Relaxed structures: CsCuO

In CsCuO, every Cs atom was replaced by Li, Ag or Tl. Each began in the structure of CsCuO, and the atoms and the lattice relaxed within its symmetry.

LiCuO (Cmcm), unstable to distortion according to a learned potential, relaxed in PBEsol (Quantum ESPRESSO):
{"group": "Cmcm", "cell": {"a": 3.364, "b": 9.146, "c": 4.817}, "sites": [["Cu", "4b", 0, 0.5, 0], ["Li", "4c", 0, 0.2325, 0.75], ["O", "4c", 0, 0.3496, 0.25]]}

AgCuO (Cmcm), unstable to distortion according to a learned potential, relaxed in PBEsol (Quantum ESPRESSO) (doubtful):
{"group": "Cmcm", "cell": {"a": 4.647, "b": 5.877, "c": 5.797}, "sites": [["Ag", "4c", 0, 0.0933, 0.75], ["Cu", "4b", 0, 0.5, 0], ["O", "4c", 0, 0.3128, 0.25]]}

TlCuO (Cmcm), held on the lattice of CsCuO, relaxed in PBEsol (Quantum ESPRESSO) (doubtful):
{"group": "Cmcm", "cell": {"a": 5.888, "b": 10.352, "c": 4.957}, "sites": [["Cu", "4b", 0, 0.5, 0], ["O", "4c", 0, 0.3708, 0.75], ["Tl", "4c", 0, 0.2294, 0.25]]}
